Relaxed structures: SrPbTi2O6

In SrPbTi2O6, every Sr atom was replaced by Ca or Ba. Each began in the structure of SrPbTi2O6, and the atoms and the lattice relaxed within its symmetry.

SrPbTi2O6 (P4/mmm), unstable to distortion according to a learned potential, relaxed in LDA+U (Quantum ESPRESSO):
{"group": "P4/mmm", "cell": {"a": 3.888, "c": 7.784}, "sites": [["O", "1c", 0.5, 0.5, 0], ["O", "1d", 0.5, 0.5, 0.5], ["O", "4i", 0, 0.5, 0.2446], ["Pb", "1b", 0, 0, 0.5], ["Sr", "1a", 0, 0, 0], ["Ti", "2h", 0.5, 0.5, 0.2483]]}

SrPbTi2O6 (P4/mmm), unstable to distortion according to a learned potential, relaxed in AM05 (SIESTA):
{"group": "P4/mmm", "cell": {"a": 3.919, "c": 7.848}, "sites": [["O", "1c", 0.5, 0.5, 0], ["O", "1d", 0.5, 0.5, 0.5], ["O", "4i", 0, 0.5, 0.2446], ["Pb", "1b", 0, 0, 0.5], ["Sr", "1a", 0, 0, 0], ["Ti", "2h", 0.5, 0.5, 0.2481]]}

CaPbTi2O6 (P4/mmm), unstable to distortion according to a learned potential, relaxed in LAK (VASP):
{"group": "P4/mmm", "cell": {"a": 3.924, "c": 7.866}, "sites": [["Ca", "1a", 0, 0, 0], ["O", "1c", 0.5, 0.5, 0], ["O", "1d", 0.5, 0.5, 0.5], ["O", "4i", 0, 0.5, 0.2391], ["Pb", "1b", 0, 0, 0.5], ["Ti", "2h", 0.5, 0.5, 0.2447]]}

CaPbTi2O6 (P4/mmm), unstable to distortion according to a learned potential, relaxed in AM05 (SIESTA):
{"group": "P4/mmm", "cell": {"a": 3.893, "c": 7.798}, "sites": [["Ca", "1a", 0, 0, 0], ["O", "1c", 0.5, 0.5, 0], ["O", "1d", 0.5, 0.5, 0.5], ["O", "4i", 0, 0.5, 0.2385], ["Pb", "1b", 0, 0, 0.5], ["Ti", "2h", 0.5, 0.5, 0.2446]]}

BaPbTi2O6 (P4/mmm), unstable to distortion according to a learned potential, relaxed in LDA+U (Quantum ESPRESSO):
{"group": "P4/mmm", "cell": {"a": 3.935, "c": 7.858}, "sites": [["Ba", "1a", 0, 0, 0], ["O", "1c", 0.5, 0.5, 0], ["O", "1d", 0.5, 0.5, 0.5], ["O", "4i", 0, 0.5, 0.2538], ["Pb", "1b", 0, 0, 0.5], ["Ti", "2h", 0.5, 0.5, 0.2534]]}

BaPbTi2O6 (P4/mmm), unstable to distortion according to a learned potential, relaxed in LAK (VASP):
{"group": "P4/mmm", "cell": {"a": 4.006, "c": 8.001}, "sites": [["Ba", "1a", 0, 0, 0], ["O", "1c", 0.5, 0.5, 0], ["O", "1d", 0.5, 0.5, 0.5], ["O", "4i", 0, 0.5, 0.255], ["Pb", "1b", 0, 0, 0.5], ["Ti", "2h", 0.5, 0.5, 0.2542]]}

BaPbTi2O6 (P4/mmm), unstable to distortion according to a learned potential, relaxed in AM05 (SIESTA):
{"group": "P4/mmm", "cell": {"a": 3.963, "c": 7.917}, "sites": [["Ba", "1a", 0, 0, 0], ["O", "1c", 0.5, 0.5, 0], ["O", "1d", 0.5, 0.5, 0.5], ["O", "4i", 0, 0.5, 0.2529], ["Pb", "1b", 0, 0, 0.5], ["Ti", "2h", 0.5, 0.5, 0.253]]}

CaPbTi2O6 (P4/mmm), held on the lattice of SrPbTi2O6, relaxed in r2SCAN (VASP):
{"group": "P4/mmm", "cell": {"a": 3.925, "c": 7.858}, "sites": [["Ca", "1a", 0, 0, 0], ["O", "1c", 0.5, 0.5, 0], ["O", "1d", 0.5, 0.5, 0.5], ["O", "4i", 0, 0.5, 0.2393], ["Pb", "1b", 0, 0, 0.5], ["Ti", "2h", 0.5, 0.5, 0.2447]]}

CaPbTi2O6 (P4/mmm), held on the lattice of SrPbTi2O6, relaxed in PBE (ABINIT):
{"group": "P4/mmm", "cell": {"a": 3.948, "c": 7.904}, "sites": [["Ca", "1a", 0, 0, 0], ["O", "1c", 0.5, 0.5, 0], ["O", "1d", 0.5, 0.5, 0.5], ["O", "4i", 0, 0.5, 0.2384], ["Pb", "1b", 0, 0, 0.5], ["Ti", "2h", 0.5, 0.5, 0.2441]]}

CaPbTi2O6 (P4/mmm), held on the lattice of SrPbTi2O6, relaxed in LAK (VASP):
{"group": "P4/mmm", "cell": {"a": 3.955, "c": 7.919}, "sites": [["Ca", "1a", 0, 0, 0], ["O", "1c", 0.5, 0.5, 0], ["O", "1d", 0.5, 0.5, 0.5], ["O", "4i", 0, 0.5, 0.2391], ["Pb", "1b", 0, 0, 0.5], ["Ti", "2h", 0.5, 0.5, 0.2444]]}

CaPbTi2O6 (P4/mmm), held on the lattice of SrPbTi2O6, relaxed in AM05 (SIESTA):
{"group": "P4/mmm", "cell": {"a": 3.919, "c": 7.849}, "sites": [["Ca", "1a", 0, 0, 0], ["O", "1c", 0.5, 0.5, 0], ["O", "1d", 0.5, 0.5, 0.5], ["O", "4i", 0, 0.5, 0.2386], ["Pb", "1b", 0, 0, 0.5], ["Ti", "2h", 0.5, 0.5, 0.2445]]}
